Relaxed structures: PdTeI

In PdTeI, one Pd atom in 8 was replaced by Co or Cu. All runs used one cell of 24 atoms, in which the atoms and the lattice relaxed.

PdTeI (P42/mmc), relaxed in r2SCAN:
{"group": "P4_2/mmc", "cell": {"a": 7.991, "c": 5.684}, "sites": [["I", "4k", 0.2358, 0.5, 0.5], ["Pd", "4j", 0, 0.2481, 0.5], ["Te", "4l", 0, 0.2147, 0]]}

PdTeI (P42/mmc), relaxed in PBEsol:
{"group": "P4_2/mmc", "cell": {"a": 7.872, "c": 5.571}, "sites": [["I", "4k", 0.239, 0.5, 0.5], ["Pd", "4j", 0, 0.2508, 0.5], ["Te", "4l", 0, 0.2173, 0]]}

PdTeI (P42/mmc), relaxed in r2SCAN+rVV10:
{"group": "P4_2/mmc", "cell": {"a": 7.879, "c": 5.64}, "sites": [["I", "4l", 0, 0.2585, 0], ["Pd", "4m", 0.2506, 0.5, 0], ["Te", "4k", 0.2805, 0.5, 0.5]]}

PdTeI (P42/mmc), relaxed in HSE06:
{"group": "P4_2/mmc", "cell": {"a": 7.986, "c": 5.719}, "sites": [["I", "4l", 0, 0.2664, 0], ["Pd", "4m", 0.2485, 0.5, 0], ["Te", "4k", 0.2934, 0.5, 0.5]]}

Co substituting for Pd in PdTeI (P42/mmc), 1 in 8, relaxed in r2SCAN:
{"group": "Fmm2", "cell": {"a": 11.38, "b": 15.995, "c": 15.79}, "sites": [["Co", "4a", 0, 0, 0.1195], ["I", "8b", 0.25, 0.25, 0.1197], ["I", "8b", 0.25, 0.25, 0.3808], ["I", "8c", 0, 0.1142, 0.2418], ["I", "8c", 0, 0.118, 0.75], ["Pd", "4a", 0, 0, 0.3721], ["Pd", "4a", 0, 0, 0.6271], ["Pd", "4a", 0, 0, 0.8775], ["Pd", "16e", 0.2474, 0.1247, 0.0014], ["Te", "8c", 0, 0.1034, 0.5008], ["Te", "8c", 0, 0.1064, 0.0033], ["Te", "8d", 0.2247, 0, 0.1085], ["Te", "8d", 0.2452, 0, 0.8943]]}

Co substituting for Pd in PdTeI (P42/mmc), 1 in 8, relaxed in PBEsol:
{"group": "Fmm2", "cell": {"a": 11.101, "b": 15.785, "c": 15.573}, "sites": [["Co", "4a", 0, 0, 0.1215], ["I", "8b", 0.25, 0.25, 0.1213], ["I", "8b", 0.25, 0.25, 0.3792], ["I", "8c", 0, 0.1148, 0.2412], ["I", "8c", 0, 0.1196, 0.7499], ["Pd", "4a", 0, 0, 0.371], ["Pd", "4a", 0, 0, 0.628], ["Pd", "4a", 0, 0, 0.8759], ["Pd", "16e", 0.2491, 0.1261, 0.0012], ["Te", "8c", 0, 0.1051, 0.5008], ["Te", "8c", 0, 0.106, 0.0043], ["Te", "8d", 0.2289, 0, 0.1097], ["Te", "8d", 0.2479, 0, 0.8929]]}

Co substituting for Pd in PdTeI (P42/mmc), 1 in 8, relaxed in r2SCAN+rVV10:
{"group": "Fmm2", "cell": {"a": 11.265, "b": 15.787, "c": 15.605}, "sites": [["Co", "4a", 0, 0, 0.1205], ["I", "8b", 0.25, 0.25, 0.1221], ["I", "8b", 0.25, 0.25, 0.3782], ["I", "8c", 0, 0.1164, 0.2422], ["I", "8c", 0, 0.1205, 0.7498], ["Pd", "4a", 0, 0, 0.3721], ["Pd", "4a", 0, 0, 0.6272], ["Pd", "4a", 0, 0, 0.8766], ["Pd", "16e", 0.2483, 0.1253, 0.0013], ["Te", "8c", 0, 0.1061, 0.5008], ["Te", "8c", 0, 0.1079, 0.0033], ["Te", "8d", 0.2268, 0, 0.1107], ["Te", "8d", 0.247, 0, 0.892]]}

Co substituting for Pd in PdTeI (P42/mmc), 1 in 8, relaxed in HSE06:
{"group": "Fmm2", "cell": {"a": 11.431, "b": 15.973, "c": 15.751}, "sites": [["Co", "4a", 0, 0, 0.1191], ["I", "8b", 0.25, 0.25, 0.1193], ["I", "8b", 0.25, 0.25, 0.3827], ["I", "8c", 0, 0.1132, 0.2402], ["I", "8c", 0, 0.1165, 0.7504], ["Pd", "4a", 0, 0, 0.3693], ["Pd", "4a", 0, 0, 0.627], ["Pd", "4a", 0, 0, 0.8778], ["Pd", "16e", 0.2462, 0.1254, 0.0022], ["Te", "8c", 0, 0.1004, 0.499], ["Te", "8c", 0, 0.1059, 0.0029], ["Te", "8d", 0.222, 0, 0.1071], ["Te", "8d", 0.2389, 0, 0.8976]]}

Cu substituting for Pd in PdTeI (P42/mmc), 1 in 8, relaxed in r2SCAN:
{"group": "Fmm2", "cell": {"a": 11.456, "b": 15.961, "c": 15.879}, "sites": [["Cu", "4a", 0, 0, 0.1274], ["I", "8b", 0.25, 0.25, 0.1191], ["I", "8b", 0.25, 0.25, 0.3814], ["I", "8c", 0, 0.1161, 0.248], ["I", "8c", 0, 0.1177, 0.7507], ["Pd", "4a", 0, 0, 0.3769], ["Pd", "4a", 0, 0, 0.6203], ["Pd", "4a", 0, 0, 0.8771], ["Pd", "16e", 0.249, 0.125, 0.5003], ["Te", "8c", 0, 0.1055, 0.0017], ["Te", "8c", 0, 0.112, 0.4974], ["Te", "8d", 0.235, 0, 0.6064], ["Te", "8d", 0.2418, 0, 0.3938]]}

Cu substituting for Pd in PdTeI (P42/mmc), 1 in 8, relaxed in PBEsol:
{"group": "Fmm2", "cell": {"a": 11.16, "b": 15.728, "c": 15.633}, "sites": [["Cu", "4a", 0, 0, 0.1269], ["I", "8b", 0.25, 0.25, 0.1213], ["I", "8b", 0.25, 0.25, 0.3797], ["I", "8c", 0, 0.1179, 0.2479], ["I", "8c", 0, 0.1193, 0.7506], ["Pd", "4a", 0, 0, 0.3746], ["Pd", "4a", 0, 0, 0.6227], ["Pd", "4a", 0, 0, 0.8761], ["Pd", "16e", 0.2496, 0.1265, 0.0006], ["Te", "8c", 0, 0.109, 0.0008], ["Te", "8c", 0, 0.1119, 0.4976], ["Te", "8d", 0.2414, 0, 0.6082], ["Te", "8d", 0.2463, 0, 0.3926]]}

Cu substituting for Pd in PdTeI (P42/mmc), 1 in 8, relaxed in r2SCAN+rVV10:
{"group": "Fmm2", "cell": {"a": 11.316, "b": 15.738, "c": 15.682}, "sites": [["Cu", "4a", 0, 0, 0.1265], ["I", "8b", 0.25, 0.25, 0.122], ["I", "8b", 0.25, 0.25, 0.3787], ["I", "8c", 0, 0.1186, 0.2481], ["I", "8c", 0, 0.1204, 0.7507], ["Pd", "4a", 0, 0, 0.376], ["Pd", "4a", 0, 0, 0.6216], ["Pd", "4a", 0, 0, 0.8769], ["Pd", "16e", 0.2499, 0.1257, 0.5004], ["Te", "8c", 0, 0.1095, 0.0011], ["Te", "8c", 0, 0.1137, 0.4975], ["Te", "8d", 0.2382, 0, 0.6089], ["Te", "8d", 0.2447, 0, 0.3916]]}

Cu substituting for Pd in PdTeI (P42/mmc), 1 in 8, relaxed in HSE06:
{"group": "Fmm2", "cell": {"a": 11.695, "b": 15.855, "c": 15.978}, "sites": [["Cu", "4a", 0, 0, 0.8638], ["I", "8b", 0.25, 0.25, 0.1161], ["I", "8b", 0.25, 0.25, 0.3834], ["I", "8c", 0, 0.1173, 0.2513], ["I", "8c", 0, 0.1174, 0.7506], ["Pd", "4a", 0, 0, 0.13], ["Pd", "4a", 0, 0, 0.3808], ["Pd", "4a", 0, 0, 0.6227], ["Pd", "16e", 0.2446, 0.1248, 0.4998], ["Te", "8c", 0, 0.0932, 0.9976], ["Te", "8c", 0, 0.1104, 0.5026], ["Te", "8d", 0.2268, 0, 0.3959], ["Te", "8d", 0.2299, 0, 0.6043]]}
